Relaxed structures: Bi2O2Se

One point defect at a time was put into Bi2O2Se: O vacancy; Se vacancy; Bi vacancy. The perfect cell has 25 atoms. Its lattice was held, and the atoms relaxed.

A neutral Se vacancy in Bi2O2Se (I4/mmm), 25-atom cell, relaxed in PBEsol (Quantum ESPRESSO):
{"group": "I4/m", "cell": {"a": 8.669, "c": 12.15}, "sites": [["Bi", "4e", 0, 0, 0.3553], ["Bi", "16i", 0.1024, 0.6981, 0.1458], ["O", "4d", 0, 0.5, 0.25], ["O", "16i", 0.0992, 0.2002, 0.2492], ["Se", "8h", 0.0959, 0.6996, 0.5]]}

A neutral Bi vacancy in Bi2O2Se (I4/mmm), 25-atom cell, spin-polarized, relaxed in PBEsol (Quantum ESPRESSO):
{"group": "I4", "cell": {"a": 8.669, "c": 12.15}, "sites": [["Bi", "2a", 0, 0, 0.7556], ["Bi", "8c", 0.0953, 0.7056, 0.2477], ["Bi", "8c", 0.1095, 0.6991, 0.548], ["O", "4b", 0, 0.5, 0.1447], ["O", "8c", 0.0928, 0.2029, 0.6489], ["O", "8c", 0.1083, 0.2117, 0.1564], ["Se", "2a", 0, 0, 0.3936], ["Se", "8c", 0.096, 0.7032, 0.9029]]}
